Tetragonal SrPd2As4 from first principles

This crystal was derived from SrPd2P4 (I4/mmm) by replacing P by As.

Method
We optimised the atoms and lattice with plane-wave r2SCAN in our DFT code, keeping the symmetry. For comparison we relaxed it with the hybrid HSE06 (our DFT code), PBEsol (our DFT code) and the machine-learned potential MACE-MPA-0.

Computing times, on virtual CPUs of a shared AMD EPYC server
Method | k-points | One run
r2SCAN (our DFT code) | 9×9×9 | 77 s on 1 CPU
PBEsol (our DFT code) | 9×9×9 | 52 s on 1 CPU
r2SCAN+SOC (our DFT code) | 9×9×9 | 88 s on 2 CPUs
OFR2 (VASP) | 9×9×9 | not given
HSE06 (our DFT code) | 7×7×7 | 35 s on 8 CPUs
MACE-MPA-0 | n/a | under 1 s on 1 CPU
PBEsol+DMFT (w2dynamics) | 8×8×8 | not given
One run is the wall time to compute the 7-atom cell from scratch, at fixed geometry with those k-points, plus any analysis of its bands, orbitals and charges, which differs between methods. DMFT's k-points and times are for primitive cells, which can have fewer atoms, and one run covers its bands and all the iterations of its loop.

A machine-learned potential finds that this structure, once disturbed, distorts and gains at least 11 meV per atom. HSE06 tends to make a metal's bands too wide and its moments too large, so a GGA is often nearer to measurement. The density of states is a broadened average over interpolated bands, and can be 20% or more from the value at the Fermi level itself.

Structure
Tetragonal, I4/mmm (No. 139), with a = 7.522 Å, c = 5.727 Å
As 8j (0, 0.230, 1/2)
Sr 2a (0, 0, 0)
Pd 4d (0, 1/2, 1/4)

Properties
Property | r2SCAN | HSE06 | PBEsol | MACE-MPA-0
Formation energy (eV/atom) | −0.499 | −0.551 | −0.424 | −0.430
Volume per atom (Å³) | 23.15 | 22.98 | 22.70 | 23.88
Bulk modulus (GPa) | 77 | 78 | 80 | n/a
Density of states within 0.4 eV of E_F (states/eV per atom) | 0.31 | 0.19 | 0.36 | n/a
Shear modulus (GPa) | 17 | 20 | 11 | n/a
Debye temperature from elasticity (K) | 195 | 213 | 157 | n/a

It has no band gap in r2SCAN, and the states at the Fermi level are mainly As p and Pd d. It has none in HSE06 either. Dynamical mean-field theory (PBEsol+DMFT in w2dynamics; U = 5.1 eV and J = 0.7 eV on Pd d; a static U of 2 eV on As p) describes the paramagnet at 600 K. Such results depend on U and J, and some true Mott insulators stay metals. The paramagnet is a Fermi liquid. It has a mass enhancement of 1.0 and no large unscreened d moment.

Stability
At 0 K, PBEsol finds no imaginary vibration at the zone centre, though MACE-MPA-0 finds a vibration that is very soft or unstable.